Computed properties of Co4Pd3Ir (Immm)

Co4Pd3Ir was modelled from Co4Pt3Ni (Immm) by replacing Pt by Pd, then replacing Ni by Ir.

We optimised the atoms and lattice with plane-wave r2SCAN in VASP, keeping the symmetry. For comparison we relaxed it with PBEsol (VASP) and the machine-learned potential MACE-MPA-0.

Computing times, on virtual CPUs of a shared Intel Xeon server
Method | k-points | One run
r2SCAN (VASP) | 11×11×11 | not given
r2SCAN (GPAW) | 11×11×11 | 2.7 h on 8 CPUs
PBEsol (VASP) | 11×11×11 | not given
SCAN+rVV10 (VASP) | 11×11×11 | not given
MACE-MPA-0 | n/a | under 1 s on 1 CPU
PBEsol+DMFT (w2dynamics) | 10×10×10 | not given
One run is the wall time to compute the 8-atom cell from scratch, at fixed geometry with those k-points, plus any analysis of its bands, orbitals and charges, which differs between methods. DMFT's k-points and times are for primitive cells, which can have fewer atoms, and one run covers its bands and all the iterations of its loop.

r2SCAN tends to overstate a metal's moments. The density of states is a broadened average over interpolated bands, and can be 20% or more from the value at the Fermi level itself. The spins were started parallel, and another order may lie lower. A review of the runs doubts the density of states from r2SCAN (VASP) and PBEsol (VASP), as the average over energy may be far from the value at the Fermi level itself, and can even change the other way.

The crystal is orthorhombic (Immm). Its primitive cell in extended XYZ format, in Å:
8
Lattice="-3.8213 0 0 0 3.756 0 1.9107 -1.878 -7.2649" pbc="T T T"
Co -1.911 1.878 -3.613
Co 0 0 -3.652
Co 0 1.878 -1.943
Co -1.911 0 -5.322
Ir 0 0 0
Pd -1.911 1.878 0
Pd 0 1.878 -5.34
Pd -1.911 0 -1.925

Property | r2SCAN | PBEsol | MACE-MPA-0
Formation energy (eV/atom) | 0.073 | 0.125 | 0.123
Spin moment per atom (μB) | 1.21 | 1.07 | n/a
Volume per atom (Å³) | 13.03 | 12.59 | 13.23
Bulk modulus (GPa) | n/a | n/a | 198
Density of states at E_F (states/eV per atom) | 0.74 | 1.14 | n/a

It has no band gap in r2SCAN, and the states at the Fermi level are mainly Co d and Pd d. Dynamical mean-field theory (PBEsol+DMFT in w2dynamics; U = 7.3 eV and J = 0.88 eV on Co d; U = 5.1 eV and J = 0.7 eV on Pd d) describes the paramagnet at 600 K. Such results depend on U and J. The paramagnet is a metal whose quasiparticles are damped, so its mass enhancement is rough. It has a mass enhancement of 4.3 and unscreened d moments of up to 1.6 μB.

At 0 K, MACE-MPA-0 finds a vibration that is very soft or unstable. In r2SCAN it is unstable against its elements.